Relaxed structures: ScHfZr6

One point defect at a time was put into ScHfZr6: Zr vacancy (site 2 of 2); Hf-on-Zr antisite (site 2 of 2); Zr interstitial. The perfect cell has 24 atoms. Its lattice was held, and the atoms relaxed.

A neutral Zr vacancy (site 2 of 2) in ScHfZr6 (P-6m2), 24-atom cell, relaxed in r2SCAN:
23
Lattice="6.4972 0 5.1153 -3.2486 5.6268 5.1153 -3.2486 -5.6268 5.1153" pbc="T T T"
Zr -1.64 -2.791 5.113
Zr 1.672 -2.792 5.125
Zr 3.254 -0.052 5.106
Zr -3.241 -0.017 5.12
Sc -0.014 0.008 5.115
Zr -1.605 2.815 5.111
Zr 1.597 2.815 5.118
Zr 4.861 0.939 7.599
Zr -1.64 -4.626 7.669
Hf -3.286 -1.854 7.673
Zr -0.062 -1.893 7.677
Hf 3.307 -1.883 7.672
Zr -1.631 0.947 7.747
Zr 1.628 0.892 7.679
Zr -4.815 1.006 7.676
Hf 0.036 3.704 7.674
Zr 3.219 3.667 7.67
Zr -3.207 3.771 7.667
Zr 1.635 -2.805 10.215
Zr -3.251 -0.013 10.246
Zr 1.607 2.824 10.231
Sc -0.027 -0.003 10.298
Sc -0.011 0.025 15.278

A neutral Zr vacancy (site 2 of 2) in ScHfZr6 (P-6m2), 24-atom cell, relaxed in PBEsol:
23
Lattice="6.3846 0 5.0666 -3.1923 5.5292 5.0666 -3.1923 -5.5292 5.0666" pbc="T T T"
Zr -1.613 -2.745 5.067
Zr 1.639 -2.739 5.072
Zr 3.191 -0.05 5.061
Zr -3.189 -0.014 5.068
Sc -0.01 0.006 5.067
Zr -1.582 2.769 5.065
Zr 1.571 2.769 5.066
Zr 4.784 0.92 7.534
Zr -1.6 -4.553 7.597
Zr -0.049 -1.867 7.603
Hf 3.239 -1.863 7.6
Hf -3.227 -1.823 7.6
Zr 1.597 0.879 7.609
Zr -4.72 0.984 7.601
Zr 3.172 3.596 7.599
Zr -3.154 3.707 7.591
Hf 0.04 3.656 7.6
Zr -1.597 0.926 7.666
Zr 1.594 -2.752 10.117
Zr -3.205 -0.005 10.15
Zr 1.575 2.777 10.133
Sc -0.031 -0.003 10.21
Sc -0.013 0.028 15.123

A neutral Hf-on-Zr antisite (site 2 of 2) in ScHfZr6 (P-6m2), 24-atom cell, relaxed in r2SCAN:
24
Lattice="6.4972 0 5.1153 -3.2486 5.6268 5.1153 -3.2486 -5.6268 5.1153" pbc="T T T"
Zr -1.641 -2.799 5.116
Sc 0.003 -0.002 5.115
Zr 3.256 -0.016 5.106
Zr -1.609 2.827 5.115
Zr 1.604 2.821 5.114
Zr -1.607 -4.683 7.671
Hf 1.617 -4.685 7.673
Hf -3.253 -1.873 7.673
Zr 0.003 -1.894 7.675
Hf 3.246 -1.884 7.672
Zr -4.874 0.946 7.675
Zr -1.633 0.943 7.672
Zr 1.634 0.941 7.673
Zr 4.864 0.943 7.674
Zr -3.246 3.741 7.673
Zr 3.241 3.748 7.671
Hf 0.006 3.758 7.674
Sc 3.245 -5.623 10.223
Zr 1.638 -2.812 10.222
Zr -3.243 -0.013 10.24
Sc -0.005 0.002 10.239
Zr 3.245 -0.02 10.23
Zr -1.606 2.815 10.24
Zr 1.614 2.819 10.231

A neutral Hf-on-Zr antisite (site 2 of 2) in ScHfZr6 (P-6m2), 24-atom cell, relaxed in PBEsol:
24
Lattice="6.3846 0 5.0666 -3.1923 5.5292 5.0666 -3.1923 -5.5292 5.0666" pbc="T T T"
Zr -1.608 -2.754 5.067
Zr 1.61 -2.764 5.075
Sc 0.002 -0.001 5.067
Zr 3.199 -0.012 5.058
Zr -1.585 2.774 5.066
Zr 1.581 2.77 5.066
Zr -1.58 -4.602 7.599
Hf 1.589 -4.603 7.6
Zr 0.003 -1.86 7.601
Hf -3.196 -1.841 7.6
Hf 3.19 -1.849 7.599
Zr -4.789 0.929 7.601
Zr -1.605 0.927 7.599
Zr 1.606 0.925 7.6
Zr 4.779 0.926 7.6
Zr -3.19 3.676 7.6
Hf 0.004 3.692 7.601
Zr 3.186 3.683 7.599
Sc 3.189 -5.526 10.126
Zr 1.606 -2.764 10.125
Zr -3.188 -0.009 10.142
Sc -0.004 0.001 10.14
Zr 3.19 -0.014 10.133
Zr 1.589 2.769 10.133

A neutral Zr interstitial in ScHfZr6 (P-6m2), 24-atom cell, relaxed in r2SCAN:
25
Lattice="6.4972 0 5.1153 -3.2486 5.6268 5.1153 -3.2486 -5.6268 5.1153" pbc="T T T"
Zr -0.122 -1.705 2.572
Zr -1.541 -2.968 4.983
Zr 1.261 2.817 5.011
Zr 1.685 -2.798 5.236
Zr -3.259 -0.118 5.234
Sc -0.093 -0.052 5.219
Zr 3.125 0.116 5.201
Zr 6.224 0.367 5.509
Zr -1.903 2.51 5.48
Hf -3.001 -2.211 7.423
Zr 2.739 3.701 7.41
Zr -1.512 -4.662 7.681
Zr 0.025 -1.953 7.69
Hf 3.217 -1.712 7.697
Zr 1.485 0.98 7.7
Hf -0.182 3.683 7.677
Zr 1.839 -4.612 7.922
Zr -1.772 0.754 7.901
Zr 4.647 1.172 7.933
Sc -4.963 -0.885 8.818
Zr 1.61 3.128 10.109
Sc 0.011 0.087 10.298
Zr 1.459 -2.768 10.363
Zr -2.98 0.08 10.584
Zr 1.746 1.423 12.5

A neutral Zr interstitial in ScHfZr6 (P-6m2), 24-atom cell, relaxed in PBEsol:
25
Lattice="6.3846 0 5.0666 -3.1923 5.5292 5.0666 -3.1923 -5.5292 5.0666" pbc="T T T"
Zr -0.083 -1.738 2.544
Zr -1.571 -2.91 4.904
Zr 1.298 2.826 4.919
Zr 1.704 -2.723 5.127
Zr -3.194 -0.176 5.134
Sc -0.08 -0.065 5.108
Zr 3.026 0.112 5.105
Zr 5.986 0.427 5.499
Zr -1.862 2.313 5.458
Hf -3.104 -2.114 7.352
Zr 2.821 3.722 7.369
Zr 0.014 -1.925 7.542
Zr -1.539 -4.576 7.602
Hf 3.181 -1.689 7.584
Zr 1.447 0.98 7.572
Hf -0.141 3.66 7.565
Zr 1.866 -4.514 7.833
Zr -1.761 0.658 7.807
Zr 4.508 1.186 7.829
Sc -4.855 -0.886 9.309
Zr 1.606 3.03 9.982
Sc 0.067 0.12 10.149
Zr 1.332 -2.68 10.188
Zr -2.797 0.198 10.517
Zr 1.709 1.233 12.399
